Relaxed structures: Sc3Ga3Al2N8

In Sc3Ga3Al2N8, one Al atom in 4 (site 2 of 2) was replaced by Zn or Cd. All runs used one cell of 32 atoms, in which the atoms and the lattice relaxed.

Sc3Ga3Al2N8 (Cmm2), relaxed in r2SCAN:
{"group": "Cmm2", "cell": {"a": 6.507, "b": 6.522, "c": 9.213}, "sites": [["Al", "2a", 0, 0, 0.5111], ["Al", "2a", 0, 0, 0.9895], ["Ga", "2b", 0, 0.5, 0.5099], ["Ga", "4c", 0.25, 0.25, 0.7454], ["N", "4d", 0.2353, 0, 0.1149], ["N", "4d", 0.247, 0, 0.6256], ["N", "4e", 0, 0.2341, 0.8652], ["N", "4e", 0, 0.2438, 0.3947], ["Sc", "2b", 0, 0.5, 0.9882], ["Sc", "4c", 0.25, 0.25, 0.2549]]}

Sc3Ga3Al2N8 (Cmm2), relaxed in PBEsol:
{"group": "Cmm2", "cell": {"a": 6.495, "b": 6.51, "c": 9.196}, "sites": [["Al", "2b", 0, 0.5, 0.5103], ["Al", "2b", 0, 0.5, 0.99], ["Ga", "2a", 0, 0, 0.5091], ["Ga", "4c", 0.25, 0.25, 0.7457], ["N", "4d", 0.2363, 0.5, 0.1156], ["N", "4d", 0.2473, 0.5, 0.6256], ["N", "4e", 0, 0.256, 0.3934], ["N", "4e", 0, 0.2649, 0.8658], ["Sc", "2a", 0, 0, 0.9892], ["Sc", "4c", 0.25, 0.25, 0.2545]]}

Sc3Ga3Al2N8 (Cmm2), relaxed in r2SCAN+rVV10:
{"group": "Cmm2", "cell": {"a": 6.495, "b": 6.51, "c": 9.196}, "sites": [["Al", "2a", 0, 0, 0.5112], ["Al", "2a", 0, 0, 0.9894], ["Ga", "2b", 0, 0.5, 0.5099], ["Ga", "4c", 0.25, 0.25, 0.7453], ["N", "4d", 0.2353, 0, 0.1149], ["N", "4d", 0.2471, 0, 0.6256], ["N", "4e", 0, 0.234, 0.8651], ["N", "4e", 0, 0.2438, 0.3948], ["Sc", "2b", 0, 0.5, 0.9881], ["Sc", "4c", 0.25, 0.25, 0.2549]]}

Zn substituting for Al (site 2 of 2) in Sc3Ga3Al2N8 (Cmm2), 1 in 4, relaxed in r2SCAN:
32
Lattice="6.5137 0 0 0 -6.5235 0 -3.2568 -3.2617 -9.2809" pbc="T T T"
Al 0 -6.523 -9.205
Sc 3.257 -6.523 -9.172
Sc 0 -3.262 -9.177
Al 3.257 -3.262 -9.173
N 0 -8.038 -8.054
N 0 -5.009 -8.054
N 3.257 -8.257 -8.024
N 3.257 -4.789 -8.024
Ga -1.62 -8.151 -6.934
Ga 1.62 -8.151 -6.934
Ga -1.62 -4.896 -6.934
Ga 1.62 -4.896 -6.934
N -1.574 -3.262 -5.868
N 1.574 -3.262 -5.868
N -1.606 -6.523 -5.817
N 1.606 -6.523 -5.817
Ga 3.257 -6.523 -4.75
Al 0 -6.523 -4.748
Ga 0 -3.262 -4.719
Zn 3.257 -3.262 -4.716
N 0 -4.936 -3.669
N 0 -1.587 -3.669
N 3.257 -4.963 -3.584
N 3.257 -1.56 -3.584
Sc 1.62 -4.901 -2.353
Sc 4.893 -4.901 -2.353
Sc 1.62 -1.622 -2.353
Sc 4.893 -1.622 -2.353
N 1.718 -3.262 -1.065
N 4.796 -3.262 -1.065
N 1.52 -6.523 -1.045
N 4.994 -6.523 -1.045

Zn substituting for Al (site 2 of 2) in Sc3Ga3Al2N8 (Cmm2), 1 in 4, relaxed in PBEsol:
32
Lattice="6.498 0 0 0 -6.5074 0 -3.249 -3.2537 -9.2647" pbc="T T T"
Al 0 -6.507 -9.192
Sc 3.249 -6.507 -9.165
Sc 0 -3.254 -9.172
Al 3.249 -3.254 -9.165
N 3.249 -8.232 -8.016
N 0 -8.026 -8.044
N 0 -4.988 -8.044
N 3.249 -4.783 -8.016
Ga -1.618 -8.133 -6.923
Ga 1.618 -8.133 -6.923
Ga -1.618 -4.882 -6.923
Ga 1.618 -4.882 -6.923
N -1.604 -6.507 -5.808
N 1.604 -6.507 -5.808
N -1.578 -3.254 -5.849
N 1.578 -3.254 -5.849
Al 0 -6.507 -4.734
Ga 3.249 -6.507 -4.735
Ga 0 -3.254 -4.705
Zn 3.249 -3.254 -4.694
N 0 -4.923 -3.651
N 0 -1.584 -3.651
N 3.249 -4.946 -3.571
N 3.249 -1.561 -3.571
Sc 1.617 -4.888 -2.347
Sc 4.881 -4.888 -2.347
Sc 1.617 -1.62 -2.347
Sc 4.881 -1.62 -2.347
N 1.524 -6.507 -1.053
N 4.974 -6.507 -1.053
N 1.707 -3.254 -1.068
N 4.791 -3.254 -1.068

Zn substituting for Al (site 2 of 2) in Sc3Ga3Al2N8 (Cmm2), 1 in 4, relaxed in r2SCAN+rVV10:
32
Lattice="6.5003 0 0 0 -6.5105 0 -3.2501 -3.2553 -9.2638" pbc="T T T"
Al 0 -6.511 -9.187
Sc 3.25 -6.511 -9.154
Sc 0 -3.255 -9.159
Al 3.25 -3.255 -9.156
N 3.25 -8.241 -8.008
N 0 -8.022 -8.038
N 0 -4.999 -8.038
N 3.25 -4.78 -8.008
Ga -1.617 -8.135 -6.92
Ga 1.617 -8.135 -6.92
Ga -1.617 -4.886 -6.92
Ga 1.617 -4.886 -6.92
N -1.572 -3.255 -5.856
N 1.572 -3.255 -5.856
N -1.603 -6.511 -5.807
N 1.603 -6.511 -5.807
Al 0 -6.511 -4.74
Ga 3.25 -6.511 -4.743
Ga 0 -3.255 -4.71
Zn 3.25 -3.255 -4.707
N 0 -4.927 -3.663
N 0 -1.584 -3.663
N 3.25 -4.952 -3.58
N 3.25 -1.558 -3.58
Sc 1.617 -4.891 -2.349
Sc 4.883 -4.891 -2.349
Sc 1.617 -1.619 -2.349
Sc 4.883 -1.619 -2.349
N 1.714 -3.255 -1.063
N 4.786 -3.255 -1.063
N 1.517 -6.511 -1.043
N 4.983 -6.511 -1.043

Cd substituting for Al (site 2 of 2) in Sc3Ga3Al2N8 (Cmm2), 1 in 4, spin-polarized, relaxed in r2SCAN:
32
Lattice="6.5515 0 0 0 -6.5946 0 -3.2758 -3.2973 -9.2938" pbc="T T T"
Al 0 -6.595 -9.257
Sc 3.276 -6.595 -9.182
Sc 0 -3.297 -9.174
Al 3.276 -3.297 -9.149
N 0 -8.099 -8.109
N 0 -5.09 -8.109
N 3.276 -8.336 -8.026
N 3.276 -4.853 -8.026
Ga -1.607 -8.208 -6.979
Ga 1.607 -8.208 -6.979
Ga -1.607 -4.981 -6.979
Ga 1.607 -4.981 -6.979
N -1.457 -3.297 -5.996
N 1.457 -3.297 -5.996
N -1.612 -6.595 -5.829
N 1.612 -6.595 -5.829
Al 0 -6.595 -4.751
Ga 3.276 -6.595 -4.752
Ga 0 -3.297 -4.707
Cd 3.276 -3.297 -4.7
N 0 -4.989 -3.674
N 0 -1.605 -3.674
N 3.276 -5.131 -3.491
N 3.276 -1.464 -3.491
Sc 1.614 -4.974 -2.322
Sc 4.937 -4.974 -2.322
Sc 1.614 -1.621 -2.322
Sc 4.937 -1.621 -2.322
N 1.715 -3.297 -1.076
N 4.836 -3.297 -1.076
N 1.518 -6.595 -1.006
N 5.034 -6.595 -1.006

Cd substituting for Al (site 2 of 2) in Sc3Ga3Al2N8 (Cmm2), 1 in 4, spin-polarized, relaxed in PBEsol (doubtful):
32
Lattice="6.5389 0 0 0 -6.5565 0 -3.2695 -3.2783 -9.2968" pbc="T T T"
Al 0 -6.557 -9.26
Sc 3.269 -6.557 -9.196
Sc 0 -3.278 -9.197
Al 3.269 -3.278 -9.161
N 0 -8.066 -8.11
N 0 -5.047 -8.11
N 3.269 -8.282 -8.038
N 3.269 -4.831 -8.038
Ga -1.608 -8.171 -6.979
Ga 1.608 -8.171 -6.979
Ga -1.608 -4.942 -6.979
Ga 1.608 -4.942 -6.979
N -1.485 -3.278 -5.969
N 1.485 -3.278 -5.969
N -1.61 -6.557 -5.833
N 1.61 -6.557 -5.833
Ga 3.269 -6.557 -4.764
Al 0 -6.557 -4.749
Ga 0 -3.278 -4.718
Cd 3.269 -3.278 -4.693
N 0 -4.96 -3.665
N 0 -1.597 -3.665
N 3.269 -5.106 -3.482
N 3.269 -1.45 -3.482
Sc 1.609 -4.943 -2.324
Sc 4.93 -4.943 -2.324
Sc 1.609 -1.614 -2.324
Sc 4.93 -1.614 -2.324
N 1.707 -3.278 -1.079
N 4.832 -3.278 -1.079
N 1.519 -6.557 -1.019
N 5.02 -6.557 -1.019

Cd substituting for Al (site 2 of 2) in Sc3Ga3Al2N8 (Cmm2), 1 in 4, spin-polarized, relaxed in r2SCAN+rVV10:
32
Lattice="6.5383 0 0 0 -6.5826 0 -3.2692 -3.2913 -9.2754" pbc="T T T"
Al 0 -6.583 -9.239
Sc 3.269 -6.583 -9.162
Sc 0 -3.291 -9.154
Al 3.269 -3.291 -9.129
N 0 -8.083 -8.091
N 0 -5.082 -8.091
N 3.269 -8.322 -8.008
N 3.269 -4.844 -8.008
Ga -1.604 -8.193 -6.965
Ga 1.604 -8.193 -6.965
Ga -1.604 -4.972 -6.965
Ga 1.604 -4.972 -6.965
N -1.454 -3.291 -5.984
N 1.454 -3.291 -5.984
N -1.609 -6.583 -5.818
N 1.609 -6.583 -5.818
Al 0 -6.583 -4.742
Ga 3.269 -6.583 -4.746
Ga 0 -3.291 -4.697
Cd 3.269 -3.291 -4.692
N 0 -4.98 -3.668
N 0 -1.602 -3.668
N 3.269 -5.121 -3.487
N 3.269 -1.462 -3.487
Sc 1.611 -4.965 -2.318
Sc 4.927 -4.965 -2.318
Sc 1.611 -1.618 -2.318
Sc 4.927 -1.618 -2.318
N 1.712 -3.291 -1.074
N 4.827 -3.291 -1.074
N 1.515 -6.583 -1.003
N 5.024 -6.583 -1.003
